Relaxed structures from a DFT study of Fe on Ti's site in BaTiO3 (P4mm)

They can include metastable forms and reference structures, such as a clean host or a free molecule. Learned potentials proposed many of the starting structures, and made any amorphous part.

A periodic cell (Ba26FeO78Ti25, charge -1, atomic moments summing to 4.9 μB), relaxed in r2SCAN:
130
Lattice="11.9159 3.972 0 0 11.9159 -4.1134 3.972 0 12.3402" pbc="T T T"
Ti 5.943 9.931 -2.159
Ti 9.922 9.929 -2.154
Ti 1.971 9.952 -2.166
Ti 9.911 13.903 -2.16
O 1.982 7.936 -2.008
O 5.957 7.941 -2.005
O 3.975 9.921 -2.012
O 7.942 9.924 -2.005
O 11.91 9.927 -2.006
O 1.982 11.866 -2.019
O 5.963 11.908 -2.009
O 9.923 11.911 -2.005
O 7.951 13.897 -2.004
O 11.906 13.892 -2.011
O 1.983 1.985 -0.001
Ba 3.951 3.957 -0.022
Ba 7.937 3.97 -0.025
Ba 3.963 7.944 -0.031
Ba 7.936 7.943 -0.026
Ba 11.927 7.931 -0.022
Ba 3.953 11.928 -0.042
Ba 7.935 11.92 -0.03
Ba 11.914 11.918 -0.032
O 5.967 1.983 0.099
O 1.982 5.969 0.101
O 5.952 5.957 0.107
O 9.914 5.959 0.099
O 1.982 9.93 0.113
O 5.95 9.934 0.111
O 9.924 9.932 0.111
O 9.93 13.906 0.113
Fe 1.975 1.985 1.925
Ti 5.924 1.983 1.949
Ti 1.981 5.934 1.948
Ti 9.945 5.956 1.948
Ti 5.957 5.953 1.951
Ti 1.979 9.923 1.955
Ti 5.948 9.931 1.954
Ti 9.925 9.928 1.953
Ti 9.925 13.903 1.956
O 4.02 1.984 2.097
O 1.983 4.022 2.098
O 5.962 3.975 2.103
O 9.918 3.968 2.104
O 3.975 5.968 2.104
O 7.932 5.962 2.108
O 11.863 5.961 2.096
O 1.983 7.958 2.112
O 5.956 7.95 2.104
O 9.918 7.953 2.105
O 3.972 9.937 2.106
O 7.939 9.938 2.106
O 11.906 9.942 2.103
O 5.954 11.917 2.11
O 9.924 11.921 2.108
O 11.912 13.907 2.107
Ba 3.955 3.957 4.069
Ba 7.935 3.969 4.081
Ba 11.922 3.981 4.069
Ba 3.967 7.942 4.08
Ba 7.937 7.942 4.08
Ba 11.923 7.932 4.069
Ba 3.972 11.92 4.091
Ba 7.934 11.921 4.088
Ba 11.913 11.915 4.082
O 5.955 1.986 4.236
O 5.949 5.954 4.227
O 9.922 5.957 4.229
O 5.954 9.925 4.225
O 9.929 9.927 4.226
O 13.898 9.931 4.23
O 9.934 13.902 4.225
O 13.901 13.902 4.231
O 1.98 1.986 4.263
Ti 5.948 1.985 6.083
Ti 5.948 5.954 6.07
Ti 9.923 5.956 6.069
Ti 13.894 5.954 6.084
Ti 5.951 9.929 6.072
Ti 9.923 9.928 6.068
Ti 13.895 9.924 6.071
Ti 9.919 13.9 6.073
Ti 13.895 13.901 6.074
O 3.972 1.988 6.231
O 7.944 1.989 6.222
O 5.954 3.974 6.223
O 9.926 3.974 6.223
O 13.898 3.97 6.233
O 3.968 5.955 6.221
O 7.94 5.957 6.22
O 11.906 5.959 6.228
O 5.954 7.94 6.217
O 9.927 7.944 6.222
O 13.898 7.948 6.232
O 3.97 9.929 6.221
O 7.944 9.928 6.219
O 11.914 9.928 6.22
O 5.957 11.906 6.209
O 9.929 11.913 6.221
O 13.9 11.914 6.224
O 11.92 13.9 6.219
Ba 3.973 3.967 8.207
Ba 7.931 3.967 8.204
Ba 11.911 3.97 8.201
Ba 3.967 7.943 8.201
Ba 7.935 7.942 8.199
Ba 11.909 7.943 8.202
Ba 7.924 11.929 8.204
Ba 11.91 11.915 8.199
O 5.957 1.986 8.349
O 5.952 5.962 8.335
O 9.924 5.957 8.342
O 13.892 5.959 8.345
O 5.954 9.918 8.323
O 9.926 9.928 8.338
O 13.896 9.929 8.342
O 13.898 13.901 8.336
Ti 5.946 1.986 10.231
Ti 5.95 5.965 10.184
Ti 9.918 5.955 10.187
Ti 13.892 5.957 10.191
O 3.962 1.986 10.322
O 7.96 1.985 10.322
O 5.957 3.984 10.324
O 9.93 3.972 10.337
O 13.9 3.972 10.339
O 7.945 5.955 10.334
O 11.911 5.956 10.333
O 13.898 7.943 10.34
Ba 3.979 0.012 12.32

A periodic cell (Ba26FeO78Ti25, charge +1, atomic moments summing to 2.8 μB), relaxed in r2SCAN:
130
Lattice="11.9159 3.972 0 0 11.9159 -4.1134 3.972 0 12.3402" pbc="T T T"
Ti 1.99 9.871 -2.142
Ti 5.956 9.934 -2.148
Ti 9.93 9.924 -2.14
Ti 9.949 13.906 -2.147
O 1.979 7.995 -1.997
O 5.949 7.962 -1.99
O 7.94 9.945 -1.991
O 11.922 9.948 -1.985
O 3.959 9.957 -1.991
O 5.947 11.935 -1.99
O 9.929 11.941 -1.988
O 1.999 12.043 -1.991
O 7.916 13.917 -1.999
O 11.916 13.934 -1.992
Ba 0.013 0.029 0.017
Ba 3.948 3.957 0.014
Ba 7.933 3.976 -0.019
Ba 11.922 7.928 0.02
Ba 3.967 7.957 -0.021
Ba 7.931 7.954 -0.02
Ba 3.957 11.943 -0.04
Ba 7.939 11.922 -0.019
Ba 11.902 11.926 -0.017
O 5.943 1.996 0.135
O 1.982 5.957 0.135
O 5.95 5.966 0.135
O 9.941 5.966 0.135
O 5.951 9.938 0.13
O 9.93 9.933 0.13
O 1.98 9.95 0.118
O 9.927 13.911 0.121
O 1.994 1.996 0.233
Fe 1.982 1.996 1.992
Ti 5.984 1.991 1.973
Ti 1.947 6.033 1.976
Ti 5.883 5.966 1.97
Ti 9.834 5.967 1.978
Ti 5.939 9.944 1.963
Ti 9.908 9.938 1.967
Ti 1.972 9.997 1.96
Ti 9.923 13.919 1.957
O 3.898 1.998 2.12
O 1.999 3.865 2.124
O 5.954 3.985 2.128
O 9.943 3.991 2.129
O 3.974 5.952 2.123
O 7.979 5.965 2.114
O 12.06 5.969 2.12
O 1.982 7.909 2.112
O 5.956 7.942 2.126
O 9.948 7.941 2.129
O 3.963 9.923 2.12
O 7.947 9.929 2.119
O 11.928 9.918 2.123
O 5.954 11.917 2.12
O 9.936 11.914 2.118
O 11.924 13.897 2.119
O 13.9 15.876 2.124
Ba 3.952 3.963 4.082
Ba 7.936 3.975 4.102
Ba 11.927 4.003 4.076
Ba 11.923 7.942 4.082
Ba 3.967 7.96 4.107
Ba 7.933 7.96 4.104
Ba 3.963 11.915 4.1
Ba 7.95 11.914 4.091
Ba 11.903 11.932 4.106
O 5.944 1.991 4.226
O 5.958 5.966 4.235
O 9.943 5.966 4.223
O 9.927 9.939 4.246
O 13.9 9.928 4.226
O 13.898 13.907 4.245
O 1.989 1.994 4.264
O 5.952 9.944 4.254
O 9.921 13.911 4.252
Ti 5.945 1.99 6.068
Ti 5.945 5.956 6.072
Ti 9.927 5.973 6.072
Ti 13.894 5.994 6.09
Ti 5.953 9.929 6.091
Ti 9.92 9.941 6.085
Ti 13.887 9.945 6.073
Ti 9.923 13.905 6.089
Ti 13.902 13.918 6.087
O 3.973 1.987 6.24
O 7.944 1.987 6.222
O 5.956 3.976 6.231
O 9.934 3.974 6.229
O 3.973 5.965 6.23
O 7.949 5.962 6.223
O 11.917 5.961 6.238
O 9.93 7.947 6.234
O 5.955 7.954 6.239
O 13.901 7.951 6.24
O 3.969 9.943 6.242
O 7.941 9.941 6.238
O 11.92 9.94 6.234
O 5.955 11.944 6.238
O 9.924 11.928 6.238
O 13.9 11.921 6.233
O 11.908 13.915 6.24
Ba 3.958 3.983 8.207
Ba 7.952 3.982 8.2
Ba 11.905 3.983 8.216
Ba 3.966 7.944 8.208
Ba 7.942 7.943 8.206
Ba 11.908 7.95 8.216
Ba 7.926 11.94 8.24
Ba 11.914 11.924 8.212
O 5.957 1.991 8.324
O 5.955 5.96 8.368
O 9.924 5.964 8.361
O 13.905 5.963 8.36
O 9.925 9.941 8.357
O 13.902 9.937 8.363
O 5.953 9.954 8.361
O 13.901 13.915 8.36
Ti 5.954 1.968 10.13
Ti 5.951 5.905 10.2
Ti 9.914 5.957 10.198
Ti 13.893 5.963 10.202
O 5.953 3.979 10.349
O 3.99 2 10.351
O 7.919 2.001 10.351
O 9.919 3.988 10.353
O 13.904 3.985 10.351
O 7.933 5.975 10.354
O 11.918 5.97 10.352
O 13.906 7.959 10.353

A periodic cell (Ba12FeO36Ti11, charge +1, atomic moments summing to 2.9 μB), relaxed in r2SCAN:
60
Lattice="-3.972 -7.944 -4.1134 3.972 -7.944 4.1134 -7.944 3.972 4.1134" pbc="T T T"
Ba -3.969 -7.934 -4.086
Ti -6.003 -5.989 -2.152
O -1.997 -11.895 -2.01
O -3.969 -9.945 -2.012
O -5.96 -7.969 -1.993
O -2.005 -7.879 -2.042
O -7.925 -5.996 -2.017
O -3.948 -5.974 -2.032
Fe -1.988 -6.031 -2.034
O -1.998 -3.98 -2.023
O -2.003 -5.978 -0.192
Ba 0.011 -11.985 0.011
Ba -3.952 -7.929 -0.022
Ba -0.044 -7.946 -0.022
Ba -0.056 -4.054 -0.016
Ba -7.974 -3.963 0.013
Ba -3.951 -4.039 -0.027
O -2.011 -13.918 0.11
O -5.962 -9.963 0.121
O -1.999 -9.952 0.081
O -5.976 -5.981 0.132
O -5.958 -2.012 0.116
O -1.986 -2.008 0.115
Ti -5.979 -9.924 1.946
Ti -1.952 -2.02 1.949
Ti -2.023 -9.975 1.964
Ti -9.922 -6.081 2.024
Ti -5.952 -5.959 1.969
Ti -5.911 -2.012 1.962
O -1.984 -11.919 2.111
O -7.94 -9.957 2.109
O -3.966 -9.955 2.103
O 0.004 -9.944 2.104
O -5.972 -7.987 2.116
O 1.982 -7.952 2.125
O -1.993 -7.944 2.082
O -7.99 -5.972 2.097
O -3.981 -5.981 2.09
O -0.019 -5.976 2.088
O -5.983 -3.998 2.122
O -1.997 -3.998 2.093
O -8.028 -2.003 2.08
O -4.002 -2.021 2.104
O -5.975 -0.036 2.108
Ti -2 -6.007 2.255
Ba -4.019 -8.012 4.145
Ba -0.007 -7.988 4.123
O -1.997 -5.992 4.105
Ba -4.001 -4.002 4.122
Ba -0.014 -4.006 4.13
Ba -3.976 -0.037 4.091
O -5.968 -5.971 4.231
O -5.97 -2.009 4.244
O -5.97 1.949 4.154
O -5.973 -9.951 4.336
Ti -6.018 -6.028 6.076
Ti -5.976 -2.09 6.086
O -3.942 -5.982 6.21
O -1.983 -4.027 6.221
Ti -2.055 -5.972 6.288

A periodic cell (Ba12FeO36Ti11, charge +2, net moment 4 μB), relaxed in HSE06:
60
Lattice="-3.972 -7.944 -4.1134 3.972 -7.944 4.1134 -7.944 3.972 4.1134" pbc="T T T"
Ti -6.099 -5.967 -2.183
O -1.973 -11.891 -2.013
O -3.937 -9.895 -2.007
O -5.931 -7.929 -2.002
O -7.919 -5.973 -2.017
O -3.812 -5.958 -2.009
Ba -3.953 -3.988 -0.058
Ba -0.029 -7.95 -0.007
Ba -3.959 -7.927 -0.041
Ba -7.96 -3.963 -0.049
Ba -0.016 -3.99 -0.014
O -1.974 -13.901 0.137
O -5.964 -9.923 0.096
O -1.984 -9.92 0.135
O -5.951 -5.948 0.132
O -5.957 -1.99 0.137
O -1.953 -1.992 0.124
O -9.915 -5.954 0.154
O -1.988 -5.953 0.189
Ti -6.006 -9.937 1.861
Ti -2.048 -9.947 1.939
Ti -9.895 -6.073 1.942
Ti -5.976 -5.97 1.926
Fe -10.015 -1.974 1.946
Ti -5.803 -2.001 1.923
Ti -1.901 -1.99 1.919
Ti -2.027 -5.973 1.956
O -5.958 -11.908 2.102
O -1.968 -11.927 2.111
O 0.061 -9.956 2.117
O -7.921 -9.925 2.094
O -3.962 -9.934 2.104
O 2.004 -7.961 2.104
O -5.958 -7.938 2.095
O -1.971 -7.947 2.123
O 0.049 -5.956 2.122
O -7.951 -5.945 2.115
O -3.977 -5.942 2.116
O -6.006 -3.93 2.121
O -1.958 -3.938 2.121
O -9.847 -3.774 2.108
O -8.117 -1.995 2.11
O -3.979 -1.978 2.079
O -9.863 -0.172 2.112
O -6.01 -0.036 2.124
Ba -3.981 -3.981 4.05
Ba -7.926 -11.893 4.093
Ba -3.997 -7.954 4.051
Ba -7.939 -7.949 4.102
Ba -0.017 -7.939 4.059
Ba -0.022 -3.984 4.079
Ba -3.97 -0.002 4.057
O -5.987 -9.919 4.339
O -5.95 -5.963 4.272
O -2.007 -5.966 4.265
O -5.965 -1.988 4.255
Ti -5.993 -2 6.043
Ti -2.096 -5.97 6.054
Ti -6 -5.862 6.057
O -3.961 -5.971 6.237

A periodic cell (Ba12FeO36Ti11, charge +1, net moment 3 μB), relaxed in HSE06:
60
Lattice="-3.972 -7.944 -4.1134 3.972 -7.944 4.1134 -7.944 3.972 4.1134" pbc="T T T"
Ba -3.966 -7.932 -4.105
Ti -6.116 -5.966 -2.167
O -1.963 -11.888 -2.007
O -3.908 -9.902 -1.995
O -5.92 -7.907 -1.997
O -7.905 -5.949 -2.021
O -3.742 -5.926 -2.009
O -1.93 -4.048 -1.997
Ba -3.97 -7.926 -0.064
Ba -7.99 -3.962 -0.018
Ba -3.976 -3.983 -0.05
O -1.967 -13.9 0.139
O -5.965 -9.925 0.09
O -1.975 -9.921 0.113
O -9.918 -5.95 0.15
O -5.95 -5.956 0.106
O -5.965 -1.989 0.129
O -1.969 -1.987 0.129
O -1.957 -5.947 0.17
Ti -6.028 -9.948 1.864
Ti -2.07 -9.944 1.926
Ti -6.033 -5.981 1.917
Ti -6.008 -2.013 1.918
Ti -2.04 -2.012 1.928
Ti -9.982 -6.098 1.95
Ti -2.07 -5.988 1.956
Fe -9.935 -1.972 1.975
O -5.937 -11.883 2.113
O -1.952 -11.92 2.11
O -7.886 -9.924 2.114
O -3.936 -9.929 2.093
O 0.059 -9.946 2.114
O 2.014 -7.965 2.117
O -5.94 -7.939 2.099
O -1.96 -7.949 2.113
O -3.933 -5.957 2.1
O 0.073 -5.964 2.135
O -7.913 -5.943 2.104
O -5.948 -3.966 2.101
O -1.96 -3.94 2.118
O -9.874 -3.758 2.11
O -7.919 -1.964 2.107
O -3.948 -1.975 2.088
O -5.943 0.022 2.112
Ba -4.01 -3.984 4.046
Ba -7.943 -7.969 4.11
Ba -4.01 -7.951 4.08
Ba -0.04 -7.96 4.078
Ba -7.98 -3.963 4.056
Ba -0.04 -3.988 4.073
Ba -7.978 -0.03 4.065
Ba -4.007 -0.023 4.052
O -2.002 -5.954 4.247
O -5.953 -5.964 4.263
O -5.955 -2.001 4.275
O -5.923 -9.903 4.357
Ti -2.102 -5.982 6.057
Ti -6.037 -5.937 6.055
Ti -6.027 -2.056 6.071
O -3.936 -5.954 6.233

A periodic cell (Ba12FeO36Ti11, net moment 4 μB), relaxed in HSE06:
60
Lattice="-3.972 -7.944 -4.1134 3.972 -7.944 4.1134 -7.944 3.972 4.1134" pbc="T T T"
Ti -6.072 -5.941 -2.174
O -1.966 -11.884 -2.002
O -3.91 -9.902 -1.996
O -5.927 -7.916 -1.995
O -3.806 -5.956 -2.046
O -7.895 -5.95 -2.014
Ba -3.982 -7.925 -0.055
Ba -3.963 -3.988 -0.067
Ba 0.011 -15.849 0.013
Ba -7.988 -3.938 -0.037
O -1.972 -13.888 0.137
O -5.954 -9.907 0.14
O -1.952 -9.901 0.115
O -9.923 -5.955 0.134
O -5.937 -5.924 0.11
O -5.947 -1.98 0.13
O -1.965 -5.948 0.239
O -1.974 -1.991 0.151
Ti -2.047 -9.915 1.925
Ti -9.975 -6 1.929
Ti -6.009 -5.963 1.917
Fe -9.945 -1.977 1.911
Ti -6.008 -1.997 1.915
Ti -6.043 -9.938 2.015
Ti -2.055 -5.961 1.999
Ti -2.041 -1.988 1.963
O -5.959 -11.936 2.086
O -1.945 -11.917 2.105
O -7.941 -9.916 2.084
O -3.898 -9.925 2.069
O 0.066 -9.936 2.13
O 2.004 -7.954 2.118
O -5.955 -7.886 2.08
O -1.955 -7.95 2.14
O -7.916 -5.923 2.095
O -3.954 -5.936 2.132
O -9.894 -3.853 2.061
O -5.946 -3.932 2.12
O -1.964 -3.939 2.148
O -7.956 -1.975 2.064
O -3.947 -1.96 2.107
O -9.899 -0.128 2.069
O -5.951 0.008 2.122
O 0.054 -5.941 2.153
O -5.932 -9.918 4.01
Ba -7.995 -3.94 4.039
Ba -4.034 -7.96 4.07
Ba -7.925 -7.949 4.112
Ba -0.024 -7.938 4.088
Ba -3.983 -3.933 4.067
Ba -0.046 -3.934 4.096
Ba -7.997 -0.006 4.055
Ba -3.973 -0.007 4.074
O -1.998 -5.968 4.253
O -5.958 -5.931 4.261
O -5.99 -1.971 4.264
Ti -6.021 -5.857 6.049
Ti -2.09 -5.966 6.052
Ti -6.029 -1.952 6.062
O -3.956 -5.968 6.233

A periodic cell (Ba12FeO36Ti11, charge -1, net moment 5 μB), relaxed in HSE06:
60
Lattice="-3.972 -7.944 -4.1134 3.972 -7.944 4.1134 -7.944 3.972 4.1134" pbc="T T T"
Ti -5.945 -5.962 -2.174
O -1.976 -11.932 -1.992
O -3.95 -9.943 -1.997
O -1.98 -8.011 -2.01
O -5.959 -7.943 -1.989
O -7.955 -5.957 -1.994
O -4.034 -5.958 -2.007
O -1.981 -3.905 -2.007
Ba -3.972 -3.978 -0.052
Ba -3.978 -7.946 -0.045
Ba -7.968 -3.964 -0.045
O -1.995 -13.901 0.136
O -5.947 -9.924 0.15
O -1.974 -9.931 0.14
O -9.934 -5.973 0.127
O -5.956 -5.949 0.139
O -5.94 -1.99 0.13
O -1.986 -5.958 0.169
O -1.984 -1.985 0.154
Ti -2 -9.934 1.941
Ti -5.984 -5.963 1.939
Ti -9.965 -5.942 1.936
Fe -9.947 -1.988 1.912
Ti -5.998 -1.997 1.937
Ti -5.978 -9.937 1.987
Ti -2.013 -5.964 1.953
Ti -2.022 -1.993 1.958
O -5.95 -11.92 2.101
O -1.989 -11.905 2.119
O -7.934 -9.928 2.095
O -3.945 -9.926 2.101
O 0.009 -9.918 2.112
O -5.944 -7.925 2.104
O -1.978 -7.945 2.126
O 1.994 -7.927 2.123
O -7.913 -5.966 2.109
O -3.956 -5.957 2.123
O 0.013 -5.958 2.118
O -5.937 -3.967 2.117
O -1.977 -3.969 2.133
O -7.874 -1.988 2.099
O -3.938 -1.988 2.124
O -5.943 0.001 2.113
O -5.957 -9.928 4.121
Ba -7.941 -7.958 4.07
Ba -3.993 -7.958 4.074
Ba 0.003 -7.946 4.076
Ba -7.96 -3.969 4.063
Ba -3.974 -3.967 4.086
Ba -0.004 -3.967 4.082
Ba -7.963 0 4.062
Ba -3.976 -0.004 4.079
O -1.98 -5.965 4.249
O -5.957 -5.941 4.241
O -5.962 -1.985 4.249
Ti -5.969 -5.974 6.047
Ti -1.985 -5.97 6.052
Ti -5.986 -1.983 6.054
O -3.958 -5.948 6.224
Ba -3.972 -3.961 8.182

A periodic cell (Ba12FeO36Ti11, charge -2, net moment 4 μB), relaxed in HSE06:
60
Lattice="-3.972 -7.944 -4.1134 3.972 -7.944 4.1134 -7.944 3.972 4.1134" pbc="T T T"
Ti -5.927 -5.957 -2.171
O -1.979 -11.939 -1.989
O -3.945 -9.948 -1.997
O -1.98 -8.036 -2.012
O -5.981 -7.94 -1.996
O -4.115 -5.952 -2.007
O -7.995 -5.946 -1.985
Ba -3.99 -7.957 -0.036
Ba -3.962 -3.971 -0.045
Ba -7.976 -3.947 -0.031
O -2.017 -13.895 0.118
O -5.949 -9.923 0.068
O -1.958 -9.933 0.131
O -9.934 -5.977 0.122
O -5.976 -5.933 0.131
O -5.923 -1.99 0.102
O -1.991 -5.965 0.186
O -1.976 -1.983 0.166
Ti -1.984 -9.934 1.945
Ti -5.972 -5.957 1.939
Ti -9.959 -5.933 1.941
Ti -5.997 -1.992 1.931
Ti -1.997 -5.965 1.967
Fe -9.935 -1.99 2.028
Ti -2.027 -1.988 2.016
O -2.013 -11.893 2.117
O 1.992 -11.825 2.11
Ti -5.959 -9.938 2.069
O -3.945 -9.918 2.064
O -0.001 -9.914 2.108
O -1.986 -7.951 2.129
O -5.95 -7.914 2.072
O 1.988 -7.921 2.129
O -7.915 -5.968 2.116
O -3.97 -5.968 2.126
O -0.005 -5.964 2.118
O -5.922 -3.977 2.112
O -1.983 -3.989 2.13
O -7.806 -1.99 2.089
O -3.93 -1.998 2.122
O -5.934 0 2.109
O -5.956 -9.927 3.951
Ba -7.922 -7.969 4.082
Ba -4.001 -7.968 4.082
Ba 0.016 -7.953 4.079
Ba -7.948 -3.967 4.066
Ba -3.96 -3.959 4.097
Ba -0.013 -3.955 4.085
Ba -7.959 0.007 4.076
Ba -3.965 -0.016 4.092
O -1.992 -5.982 4.243
O -5.957 -5.937 4.241
O -5.967 -1.986 4.247
Ti -5.949 -5.983 6.06
Ti -1.962 -5.97 6.056
Ti -5.965 -1.982 6.062
O -3.971 -5.944 6.233
O -1.988 -3.986 6.185
O -3.993 -1.984 6.185
Ba -3.968 -3.956 8.201

A periodic cell (Ba12FeO36Ti11, charge -1, net moment 5 μB), relaxed in DD-RSH-CAM:
60
Lattice="-3.972 -7.944 -4.1134 3.972 -7.944 4.1134 -7.944 3.972 4.1134" pbc="T T T"
Ti -5.937 -5.964 -2.176
O -1.976 -11.93 -1.994
O -3.954 -9.944 -1.996
O -1.979 -8.007 -2.012
O -5.959 -7.946 -1.991
O -7.951 -5.957 -1.997
O -4.031 -5.958 -2.011
O -1.978 -3.907 -2.011
Ba -7.964 -3.969 -0.053
Ba -3.974 -3.973 -0.053
Ba -3.986 -7.954 -0.043
O -1.995 -13.902 0.144
O -1.973 -9.931 0.149
O -9.934 -5.974 0.141
O -5.956 -5.949 0.148
O -5.939 -1.989 0.139
O -5.947 -9.925 0.172
O -1.985 -5.957 0.159
O -1.983 -1.986 0.165
Ti -2.001 -9.933 1.939
Ti -5.987 -5.963 1.939
Ti -2.014 -5.963 1.945
Ti -9.971 -5.934 1.937
Fe -9.946 -1.987 1.938
Ti -6.006 -1.996 1.935
Ti -5.982 -9.938 2.01
Ti -2.029 -1.994 1.956
O -5.95 -11.925 2.105
O -1.987 -11.904 2.115
O -7.937 -9.929 2.102
O -3.937 -9.924 2.104
O 0.012 -9.917 2.107
O -5.943 -7.92 2.105
O -1.979 -7.939 2.114
O 1.995 -7.927 2.118
O -7.912 -5.964 2.107
O -3.95 -5.958 2.112
O 0.012 -5.959 2.108
O -5.938 -3.966 2.11
O -1.978 -3.971 2.123
O -7.88 -1.988 2.096
O -3.939 -1.99 2.121
O -5.946 0.002 2.109
O -5.956 -9.929 4.12
Ba -7.943 -7.953 4.065
Ba -3.988 -7.952 4.065
Ba 0.001 -7.946 4.068
Ba -7.953 -3.972 4.065
Ba -3.971 -3.964 4.081
Ba -0.012 -3.968 4.078
Ba -7.957 0.003 4.065
Ba -3.976 -0.009 4.075
O -5.956 -5.941 4.249
O -1.981 -5.967 4.256
O -5.962 -1.985 4.256
Ti -5.968 -5.978 6.043
Ti -1.98 -5.97 6.051
Ti -5.989 -1.982 6.05
O -3.954 -5.951 6.221
Ba -3.976 -3.968 8.178

A periodic cell (Ba12FeO36Ti11, charge -2, net moment 4 μB), relaxed in DD-RSH-CAM:
60
Lattice="-3.972 -7.944 -4.1134 3.972 -7.944 4.1134 -7.944 3.972 4.1134" pbc="T T T"
Ti -5.934 -5.958 -2.175
O -1.978 -11.943 -1.987
O -3.944 -9.951 -1.996
O -1.98 -8.055 -2.012
O -5.984 -7.942 -1.994
O -4.131 -5.952 -2.006
O -8 -5.945 -1.986
Ba -3.99 -7.956 -0.036
Ba -3.962 -3.971 -0.048
Ba -7.975 -3.946 -0.032
O -2.02 -13.897 0.126
O -5.949 -9.923 0.072
O -1.957 -9.934 0.142
O -9.934 -5.98 0.128
O -5.977 -5.933 0.139
O -5.919 -1.99 0.109
O -1.989 -5.963 0.196
O -1.976 -1.982 0.177
Ti -1.986 -9.935 1.943
Ti -5.972 -5.958 1.936
Ti -9.958 -5.938 1.937
Ti -5.99 -1.993 1.927
Ti -1.997 -5.966 1.967
Fe -9.935 -1.99 2.023
Ti -2.024 -1.988 2.012
O -2.015 -11.893 2.118
O 1.992 -11.807 2.11
Ti -5.961 -9.937 2.062
O -3.945 -9.917 2.065
O -0.003 -9.911 2.107
O -1.986 -7.952 2.13
O -5.949 -7.913 2.07
O 1.988 -7.919 2.13
O -7.911 -5.971 2.116
O -3.969 -5.968 2.127
O -0.006 -5.963 2.119
O -5.919 -3.979 2.108
O -1.984 -3.99 2.133
O -7.791 -1.989 2.092
O -3.926 -1.998 2.124
O -5.932 0.002 2.104
O -5.956 -9.927 3.933
Ba -7.924 -7.97 4.08
Ba -4.001 -7.969 4.078
Ba 0.018 -7.953 4.077
Ba -7.946 -3.965 4.062
Ba -3.963 -3.958 4.097
Ba -0.009 -3.952 4.084
Ba -7.957 0.009 4.074
Ba -3.966 -0.014 4.093
O -1.992 -5.981 4.248
O -5.958 -5.934 4.245
O -5.964 -1.986 4.258
Ti -5.952 -5.979 6.052
Ti -1.966 -5.97 6.052
Ti -5.966 -1.982 6.06
O -3.971 -5.941 6.23
O -1.987 -3.988 6.181
O -3.993 -1.984 6.185
Ba -3.968 -3.957 8.199

A periodic cell (Ba12FeO36Ti11, charge +2, net moment 8 μB), relaxed in HSE06:
60
Lattice="-3.972 -7.944 -4.1134 3.972 -7.944 4.1134 -7.944 3.972 4.1134" pbc="T T T"
Ti -6.027 -6.002 -2.196
O -1.964 -11.905 -1.986
O -3.943 -9.899 -2
O -5.955 -7.953 -1.999
O -1.968 -7.951 -1.986
O -7.917 -5.981 -2.013
O -3.956 -6.024 -2.046
Fe -2.082 -5.855 -1.934
Ba -7.94 -4.018 -0.079
Ba -0.019 -11.9 -0.02
Ba -4 -7.967 0.017
Ba -0.008 -7.967 0.038
Ba -3.981 -3.966 -0.037
O -1.986 -13.909 0.126
O -5.961 -9.928 0.121
O -9.925 -5.992 0.132
O -5.966 -5.935 0.145
O -1.987 -5.945 0.122
O -5.92 -1.976 0.091
O -1.954 -1.979 0.144
O -1.996 -9.939 0.172
Ti -6.013 -9.987 1.914
Ti -9.918 -6.093 1.931
Ti -5.975 -5.995 1.937
Ti -5.832 -1.983 1.893
Ti -1.932 -1.984 1.934
Ti -2.048 -9.968 1.967
Ti -2.021 -5.961 1.958
O -5.934 -11.918 2.081
O -1.967 -11.914 2.117
O -3.962 -9.914 2.147
O 0.058 -9.923 2.104
O -5.976 -7.871 2.086
O -1.987 -7.895 2.109
O 2.014 -7.925 2.116
O 0.031 -5.952 2.101
O -7.994 -5.884 2.12
O -3.98 -5.909 2.096
O -1.958 -3.961 2.11
O -6.042 -3.885 2.108
O -7.93 -1.996 2.067
O -3.97 -1.99 2.085
O -9.853 0.042 2.127
O -5.999 -0.03 2.092
O -7.878 -9.927 2.157
Ba -3.979 -7.915 4.045
Ba -0.006 -7.938 4.052
Ba -3.99 -3.974 4.057
Ba -0.021 -3.992 4.081
Ba -7.931 0 4.102
Ba -3.974 -0.018 4.054
O -5.959 -9.92 4.152
O -1.996 -5.968 4.227
O -5.954 -5.939 4.245
O -5.936 -1.98 4.281
Ti -6.002 -5.965 6.046
Ti -2.056 -5.969 6.035
Ti -6.008 -2.045 6.066
O -3.923 -5.939 6.208
Ba -3.974 -4.005 8.174

A periodic cell (Ba12FeO36Ti11, charge +1, net moment 7 μB), relaxed in HSE06:
60
Lattice="-3.972 -7.944 -4.1134 3.972 -7.944 4.1134 -7.944 3.972 4.1134" pbc="T T T"
Ti -6.095 -5.97 -2.193
O -2.025 -7.909 -2.056
O -1.972 -11.876 -2.01
O -3.941 -9.924 -2.007
O -5.895 -7.894 -2.01
O -3.989 -5.951 -2
Fe -1.884 -5.971 -1.952
O -7.928 -5.94 -2.002
O -2.004 -3.964 -2.042
Ba -4.009 -7.964 0.003
Ba -7.934 -3.98 -0.029
Ba -4.001 -3.962 0.006
O -2.009 -13.894 0.113
O -5.948 -9.924 0.11
O -1.972 -9.921 0.133
O -9.928 -5.954 0.119
O -1.978 -5.956 0.118
O -5.935 -1.99 0.145
O -1.977 -1.987 0.136
O -5.959 -5.969 0.165
Ti -6.042 -9.952 1.914
Ti -2.038 -9.933 1.936
Ti -10.007 -5.987 1.92
Ti -2.024 -2.014 1.944
Ti -6.034 -5.964 1.96
Ti -2.04 -5.975 1.959
Ti -5.978 -2.002 1.951
O -5.942 -11.877 2.148
O -1.905 -11.949 2.113
O -7.909 -9.916 2.093
O -3.888 -9.948 2.097
O 0.052 -9.921 2.105
O -1.957 -7.937 2.109
O 2 -7.911 2.1
O -3.901 -5.964 2.108
O -7.903 -5.938 2.113
O 0.032 -5.945 2.099
O -5.909 -3.969 2.118
O -1.971 -3.957 2.101
O -7.857 -1.982 2.121
O -3.916 -1.961 2.11
O -5.928 0.027 2.107
O -5.921 -7.963 2.16
Ba -7.994 -7.938 4.043
Ba -0.027 -7.955 4.057
Ba -3.956 -7.946 4.078
Ba -7.949 -3.985 4.085
Ba -3.995 -3.979 4.081
Ba -0.035 -3.972 4.056
Ba -7.944 -0.002 4.088
Ba -3.998 -0.007 4.082
O -5.942 -9.928 4.16
O -5.95 -5.957 4.235
O -1.985 -5.945 4.246
O -5.948 -1.979 4.236
Ti -6.033 -6.007 6.036
Ti -6.03 -2.03 6.042
Ti -2.068 -5.99 6.059
O -3.938 -5.958 6.222
Ba -4.016 -3.992 8.167
